Crystal record: MnPtS4 (C2/m)

MnPtS4 was derived from MnPdO4 (C2/m) by replacing Pd by Pt, then replacing O by S.

How was it computed?
r2SCAN+rVV10: meta-GGA DFT (VASP), gave the structure
rev-vdW-DF2: plane-wave DFT (VASP), relaxed for itself
BEEF-vdW: plane-wave DFT (VASP), relaxed for itself

Computing times, on virtual CPUs of a shared AMD EPYC server
Method | k-points | One run
r2SCAN+rVV10 (VASP) | 8×5×8 | not given
rev-vdW-DF2 (VASP) | 8×5×8 | not given
BEEF-vdW (VASP) | 8×5×8 | not given
HSE06 (VASP) | 5×3×5 | not given
PBEsol+DMFT (w2dynamics) | 10×6×10 | 15 min on 8 CPUs
One run is the wall time to compute the 6-atom cell from scratch, at fixed geometry with those k-points, plus any analysis of its bands, orbitals and charges, which differs between methods. DMFT's k-points and times are for primitive cells, which can have fewer atoms, and one run covers its bands and all the iterations of its loop.

Spin-orbit coupling is left out of the properties listed below, though the crystal holds Pt. The formation energy's elemental references include antiferromagnetic fcc Mn and the S8 molecule. BEEF-vdW is a GGA with nonlocal correlation for dispersion forces, fitted with surface chemistry in mind. BEEF-vdW typically makes a semiconductor's gap 0.9 eV too narrow. The spins were started parallel, and another order may lie lower.

What does the calculation predict?
Property | r2SCAN+rVV10 | rev-vdW-DF2 | BEEF-vdW
Band gap (eV) | 0.07 | 0.00 | 0.51
Formation energy (eV/atom) | −0.658 | −0.548 | −0.475
Spin moment per atom (μB) | 0.50 | 0.47 | 0.50
Volume per atom (Å³) | 18.79 | 17.77 | 20.97
Bulk modulus (GPa) | 41 | 45 | 27
Harmonic-mean hole mass (m_e) | n/a | n/a | 0.96

The r2SCAN+rVV10 gap is so narrow that the bands may be crossed or inverted. Dynamical mean-field theory (PBEsol+DMFT in w2dynamics; U = 6.8 eV and J = 0.76 eV on Mn d; a static U of 3 eV on S p) describes the paramagnet at 600 K. Such results depend on U and J, and a gap is typically 0.6 eV off. The paramagnet is an insulator, whose states are 6% Mn d just below the gap and 43% just above. It has a gap of about 0.5 eV and unscreened d moments of up to 3.3 μB.

What is known of its stability?
At 0 K, BEEF-vdW finds no imaginary vibration at the zone centre.

Where are the atoms?
data_MnPtS4
_symmetry_space_group_name_H-M 'C2/m'
_symmetry_Int_Tables_number 12
_cell_length_a 12.417
_cell_length_b 3.462
_cell_length_c 5.958
_cell_angle_alpha 90
_cell_angle_beta 118.29
_cell_angle_gamma 90
loop_
_atom_site_label
_atom_site_fract_x
_atom_site_fract_y
_atom_site_fract_z
S1 0.1175 0 0.4466
S2 0.3824 0 0.0453
Mn1 0 0 0
Pt1 0 0.5 0.5

Mn has 6 S at 2.35 to 2.36 Å; Pt has 6 S at 2.38 to 2.39 Å.